Computed properties of Cd6Zn2S3Se5 (R3m)

The starting structure is that of CdSe (Fm-3m), with 3/8 of the Se replaced by S and 1/4 of the Cd replaced by Zn in one ordered arrangement.

Method
We optimised the atoms and lattice with plane-wave PBEsol, keeping the symmetry. We then ran r2SCAN+SOC on the result. For comparison we relaxed it with the machine-learned potential PET-OMAD-S.

Computing times, on virtual CPUs of a shared Intel Xeon (Granite Rapids) server
Method | k-points | One run
PBEsol | 10×10×10 | 4.7 min on 8 CPUs
r2SCAN+SOC | 10×10×10 | 21 min on 16 CPUs
PET-OMAD-S | n/a | under 1 s on 1 CPU
One run is the wall time to compute the 16-atom cell from scratch, at fixed geometry with those k-points, plus any analysis of its bands, orbitals and charges, which differs between methods.

A machine-learned potential finds that this structure, once disturbed, distorts and gains at least 59 meV per atom. The density of states is a broadened average over interpolated bands, and can be 20% or more from the value at the Fermi level itself. The orbitals' densities at the program's own Fermi level add up to more than the PBEsol density of states. Two such values in three are over 10% too low, and some by half. The formation energy's elemental references include the S8 molecule.

Structure
The crystal is trigonal (R3m). Its primitive cell in POSCAR format:
Cd6Zn2S3Se5
1.0
1.9206 3.3265 0
-1.9206 3.3265 0
0 -2.2177 25.3741
S Zn Se Cd
3 2 5 6
Direct
0.5646 0.5646 0.6937
0.939 0.939 0.817
0.3076 0.3076 0.9229
0.5028 0.5028 0.5084
0.6231 0.6231 0.8694
0.6838 0.6838 0.0514
0.0613 0.0613 0.1838
0.4387 0.4387 0.3162
0.8166 0.8166 0.4499
0.1883 0.1883 0.5649
0.9948 0.9948 0.9843
0.3723 0.3723 0.1169
0.75 0.75 0.25
0.1277 0.1277 0.3831
0.8777 0.8777 0.6331
0.2516 0.2516 0.7549

Properties
Method | Formation energy (eV/atom) | Volume per atom (Å³) | Density of states within 0.4 eV of E_F (states/eV per atom)
PBEsol | −0.478 | 20.26 | 0.16
r2SCAN+SOC | n/a | n/a | 0.09
PET-OMAD-S | −0.474 | 20.30 | n/a

It has no band gap in PBEsol.

Stability
At 0 K, PET-OMAD-S finds it unstable, with imaginary vibration in a supercell of 64 atoms (down to 29i cm⁻¹).